Relaxed structures: ZnSiN2

Films of ZnSiN2 with (11-20) faces were cut to different thicknesses. Each has the bulk's composition, and bare surfaces. Indices refer to the conventional cell of the ordered crystal (R3m). The in-plane lattice was held at the bulk's, and all atoms relaxed.

The (11-20) surface of ZnSiN2 (R3m), 4.6 Å film, relaxed in PBEsol (VASP):
12
Lattice="5.4579 -0.0069 0 -1.7076 5.0147 0 0 0 16.0595" pbc="T T F"
N -0.446 4.291 6.226
N 2.894 1.685 6.635
Zn -0.766 2.463 6.604
Si 2.647 0.016 6.703
N 0.397 1.775 8.03
Si 2.004 2.333 8.03
N 1.986 4.193 8.03
Zn -1.479 4.862 8.03
Si 2.647 0.016 9.357
N 2.894 1.685 9.424
Zn -0.766 2.463 9.456
N -0.446 4.291 9.834

The (11-20) surface of ZnSiN2 (R3m), 6.1 Å film, relaxed in PBEsol (VASP):
16
Lattice="5.4579 -0.0069 0 -1.7076 5.0147 0 0 0 17.5893" pbc="T T F"
N -0.448 4.324 6.159
Zn -0.766 2.52 6.633
N 2.934 1.656 6.758
Si 0.918 5.006 6.764
Zn -1.5 4.873 7.901
N 0.37 1.797 8.035
Si 1.96 2.358 7.989
N 1.968 4.202 7.991
N 2.822 1.694 9.598
N -0.484 4.304 9.554
Si 1.107 4.865 9.601
Zn -0.646 2.366 9.688
Si 1.771 2.498 10.825
N 2.08 4.163 10.831
Zn 0.087 0.013 10.957
N 0.405 1.817 11.43

The (11-20) surface of ZnSiN2 (R3m), 7.6 Å film, relaxed in PBEsol (VASP):
20
Lattice="5.4579 -0.0069 0 -1.7076 5.0147 0 0 0 19.119" pbc="T T F"
N -0.431 4.333 6.143
Zn -0.774 2.528 6.572
Si 2.625 0.01 6.769
N 2.934 1.669 6.757
N 0.363 1.798 7.947
Zn -1.492 4.881 7.914
Si 1.956 2.343 8.016
N 1.961 4.206 8.06
N 2.777 1.733 9.56
Zn -0.641 2.344 9.56
N -0.502 4.315 9.56
Si 1.084 4.881 9.56
Si 1.956 2.343 11.103
N 1.961 4.206 11.059
N 0.363 1.798 11.172
Zn -1.492 4.881 11.205
Si 2.625 0.01 12.35
N 2.934 1.669 12.362
Zn -0.774 2.528 12.547
N -0.431 4.333 12.976

The (11-20) surface of ZnSiN2 (R3m), 9.2 Å film, relaxed in PBEsol (VASP):
24
Lattice="5.4579 -0.0069 0 -1.7076 5.0147 0 0 0 20.6488" pbc="T T F"
N -0.414 4.34 6.108
Zn -0.765 2.545 6.573
Si 2.625 0.006 6.784
N 2.95 1.665 6.804
Zn -1.511 4.894 7.856
N 0.365 1.805 7.954
Si 1.954 2.351 8.033
N 1.962 4.205 8.063
N -0.516 4.324 9.476
N 2.786 1.722 9.619
Zn -0.645 2.365 9.564
Si 1.068 4.867 9.576
N 1.932 4.23 11.03
Si 1.922 2.36 11.073
Zn -1.498 4.872 11.085
N 0.338 1.817 11.173
N 2.816 1.697 12.586
Si 1.1 4.858 12.616
N -0.489 4.312 12.695
Zn -0.657 2.387 12.793
N 2.096 4.173 13.845
Si 1.771 2.514 13.865
Zn 0.088 0.038 14.075
N 0.44 1.833 14.54
